Relaxed structures: ScGe2SbSe5

A uniaxial stress strained ScGe2SbSe5 along [1-100]. Positive strain is tensile. Indices refer to the conventional cell of the ordered crystal (P3m1). The atoms and the rest of the lattice relaxed, so that the only stress is the imposed one.

ScGe2SbSe5 (P3m1), -3% uniaxial strain along [1-100], relaxed in rev-vdW-DF2 (VASP):
{"group": "Cm", "cell": {"a": 6.655, "b": 3.994, "c": 16.111, "beta": 90.94}, "sites": [["Ge", "2a", 0.1658, 0.5, 0.1028], ["Ge", "2a", 0.3334, 0, 0.8962], ["Sb", "2a", 0.4977, 0.5, 0.326], ["Sc", "2a", 0.4984, 0.5, 0.6799], ["Se", "2a", 0.0019, 0, 0.9927], ["Se", "2a", 0.1662, 0.5, 0.4246], ["Se", "2a", 0.169, 0.5, 0.7847], ["Se", "2a", 0.333, 0, 0.5948], ["Se", "2a", 0.3345, 0, 0.1983]]}

ScGe2SbSe5 (P3m1), -1.5% uniaxial strain along [1-100], relaxed in rev-vdW-DF2 (VASP):
{"group": "Cm", "cell": {"a": 6.758, "b": 3.977, "c": 16.047, "beta": 90.45}, "sites": [["Ge", "2a", 0.1658, 0.5, 0.1028], ["Ge", "2a", 0.3331, 0, 0.8963], ["Sb", "2a", 0.4984, 0.5, 0.3257], ["Sc", "2a", 0.4995, 0.5, 0.68], ["Se", "2a", 0.0012, 0, 0.9928], ["Se", "2a", 0.1662, 0.5, 0.424], ["Se", "2a", 0.1684, 0.5, 0.7848], ["Se", "2a", 0.3336, 0, 0.5953], ["Se", "2a", 0.3339, 0, 0.1983]]}

ScGe2SbSe5 (P3m1), +1.5% uniaxial strain along [1-100], relaxed in rev-vdW-DF2 (VASP):
{"group": "Cm", "cell": {"a": 6.963, "b": 3.945, "c": 15.924, "beta": 90.41}, "sites": [["Ge", "2a", 0.1586, 0.5, 0.8964], ["Ge", "2a", 0.3227, 0, 0.1027], ["Sb", "2a", 0.4941, 0.5, 0.3253], ["Sc", "2a", 0.0037, 0, 0.6798], ["Se", "2a", 0.0043, 0, 0.993], ["Se", "2a", 0.1679, 0.5, 0.1985], ["Se", "2a", 0.1725, 0.5, 0.5963], ["Se", "2a", 0.3331, 0, 0.4233], ["Se", "2a", 0.3429, 0, 0.7849]]}

ScGe2SbSe5 (P3m1), +3% uniaxial strain along [1-100], relaxed in rev-vdW-DF2 (VASP):
{"group": "Cm", "cell": {"a": 7.066, "b": 3.931, "c": 15.88, "beta": 90.71}, "sites": [["Ge", "2a", 0.1522, 0.5, 0.8963], ["Ge", "2a", 0.3135, 0, 0.1026], ["Sb", "2a", 0.487, 0.5, 0.3251], ["Sc", "2a", 0.0068, 0, 0.6796], ["Se", "2a", 0.0087, 0, 0.9932], ["Se", "2a", 0.1692, 0.5, 0.1988], ["Se", "2a", 0.1784, 0.5, 0.5969], ["Se", "2a", 0.3315, 0, 0.4229], ["Se", "2a", 0.3527, 0, 0.7848]]}

ScGe2SbSe5 (P3m1), +3% uniaxial strain along [1-100], other dimensions held, relaxed in rev-vdW-DF2 (VASP):
{"group": "Cm", "cell": {"a": 7.066, "b": 3.961, "c": 15.979, "beta": 90.0}, "sites": [["Ge", "2a", 0.1525, 0.5, 0.1034], ["Ge", "2a", 0.3113, 0, 0.8981], ["Sb", "2a", 0.4824, 0.5, 0.6767], ["Sc", "2a", 0.0111, 0, 0.3191], ["Se", "2a", 0.0092, 0, 0.0065], ["Se", "2a", 0.167, 0.5, 0.802], ["Se", "2a", 0.1844, 0.5, 0.4007], ["Se", "2a", 0.3257, 0, 0.5796], ["Se", "2a", 0.3564, 0, 0.2139]]}
